Computed properties of Ti3Ni3In2Ga (Amm2)

This crystal was modelled from TiNiGa (P-62m) by replacing 66.7% of the Ga by In in an ordered pattern.

The geometry is from r2SCAN (500 eV cutoff) under symmetry constraints. Values from PBEsol and the machine-learned potential MACE-MPA-0 follow a separate relaxation.

Computing times, on virtual CPUs of a shared AMD EPYC server
Method | k-points | One run
r2SCAN | 6×6×10 | 2.1 min on 1 CPU
PBEsol | 6×6×10 | 83 s on 1 CPU
MACE-MPA-0 | n/a | under 1 s on 1 CPU
One run is the wall time to compute the 9-atom cell from scratch, at fixed geometry with those k-points, plus any analysis of its bands, orbitals and charges, which differs between methods.

The properties listed below are for a state with no moment on Ni. The density of states is a broadened average over interpolated bands, and can be 20% or more from the value at the Fermi level itself.

data_Ti3Ni3In2Ga
_symmetry_space_group_name_H-M 'Amm2'
_symmetry_Int_Tables_number 38
_cell_length_a 3.205
_cell_length_b 12.123
_cell_length_c 7.005
_cell_angle_alpha 90
_cell_angle_beta 90
_cell_angle_gamma 90
loop_
_atom_site_label
_atom_site_fract_x
_atom_site_fract_y
_atom_site_fract_z
Ti1 0 0.1888 0.2058
Ti2 0 0 0.5866
Ni1 0 0 0.0246
Ni2 0.5 0.1615 0.4906
In1 0.5 0.3646 0.3608
Ga1 0.5 0 0.2745

Property | Method and value
Formation energy (eV/atom) | r2SCAN gives −0.401, PBEsol gives −0.406, MACE-MPA-0 gives −0.361
Volume per atom (Å³) | r2SCAN gives 15.12, PBEsol gives 14.85, MACE-MPA-0 gives 15.45
Bulk modulus (GPa) | PBEsol gives 143, MACE-MPA-0 gives 126
Density of states within 0.4 eV of E_F (states/eV per atom) | r2SCAN gives 0.63, PBEsol gives 0.69
Shear modulus (GPa) | PBEsol gives 58, MACE-MPA-0 gives 42

It has no band gap in r2SCAN, and the states at the Fermi level are mainly Ti d and Ni d.

At 0 K, r2SCAN finds no imaginary vibration at the zone centre, though MACE-MPA-0 finds it unstable, with imaginary vibration in a supercell of 36 atoms (down to 67i cm⁻¹).